Relaxed structures: YInN2

The amount of C in YInN2 was varied, by putting it in place of one N atom (site 3 of 4) in cells of 32 and 16 atoms. In each cell the atoms and the lattice relaxed.

YInN2 (Cmmm), relaxed in r2SCAN (VASP):
{"group": "Cmmm", "cell": {"a": 6.749, "b": 13.421, "c": 4.839}, "sites": [["In", "4h", 0.2456, 0, 0.5], ["In", "4i", 0, 0.1224, 0], ["N", "4e", 0.25, 0.25, 0], ["N", "4g", 0.2416, 0, 0], ["N", "4j", 0, 0.1213, 0.5], ["N", "4j", 0, 0.375, 0.5], ["Y", "4f", 0.25, 0.25, 0.5], ["Y", "4i", 0, 0.3766, 0]]}

C substituting for N (site 3 of 4) in YInN2 (Cmmm), 6.25% C, spin-polarized, relaxed in r2SCAN (VASP):
32
Lattice="3.3835 -6.7419 0 6.7604 -0.0033 4.8472 -6.7604 0.0033 4.8472" pbc="T T T"
N 3.393 -5.09 2.348
In 5.045 -6.741 2.404
N -0.013 -5.045 2.416
Y 1.688 -3.378 2.416
Y 5.066 -3.369 2.433
N 3.369 -1.705 2.428
N 0.008 -1.639 2.374
In -1.658 0 2.446
N -1.712 -6.738 4.847
C 1.829 -6.703 4.847
In -3.392 -5.111 4.847
Y -0.018 -5.053 4.847
In 3.408 -5.072 4.847
Y 6.767 -5.088 4.847
N -1.659 -3.35 4.847
N 5.018 -3.416 4.847
N 8.427 -3.374 4.847
N 1.643 -3.319 4.847
Y -3.395 -1.688 4.847
In 0.045 -1.693 4.847
Y 3.379 -1.668 4.847
In 6.768 -1.641 4.847
N 1.637 -0.01 4.847
N 5.114 -0.017 4.847
In -1.658 0 7.248
In 5.045 -6.741 7.29
N 3.393 -5.09 7.346
N -0.013 -5.045 7.279
Y 1.688 -3.378 7.278
Y 5.066 -3.369 7.261
N 3.369 -1.705 7.267
N 0.008 -1.639 7.32

C substituting for N (site 3 of 4) in YInN2 (Cmmm), 6.25% C, spin-polarized, relaxed in PBEsol (VASP):
32
Lattice="3.369 -6.6936 0 6.7299 -0.0041 4.8181 -6.7299 0.0041 4.8181" pbc="T T T"
N 3.373 -5.058 2.359
N -0.011 -4.991 2.401
Y 1.678 -3.35 2.406
Y 5.045 -3.345 2.417
N 3.353 -1.705 2.414
N 0.006 -1.635 2.351
In -1.661 0 2.437
In 1.661 -0.001 2.398
N -1.707 -6.689 4.818
C 1.816 -6.681 4.818
In -3.367 -5.055 4.818
In 3.404 -5.05 4.818
Y -0.013 -5.022 4.818
Y 6.742 -5.049 4.818
N -1.689 -3.351 4.818
N 4.999 -3.391 4.818
N 8.403 -3.35 4.818
N 1.626 -3.292 4.818
Y -3.378 -1.667 4.818
In 0.022 -1.651 4.818
Y 3.365 -1.654 4.818
In 6.74 -1.633 4.818
N 1.68 -0.001 4.818
N 5.096 -0.012 4.818
N -0.011 -4.991 7.235
Y 1.678 -3.35 7.23
Y 5.045 -3.345 7.219
N 3.353 -1.705 7.222
In -1.661 0 7.199
In 1.661 -0.001 7.238
N 3.373 -5.058 7.277
N 0.006 -1.635 7.286
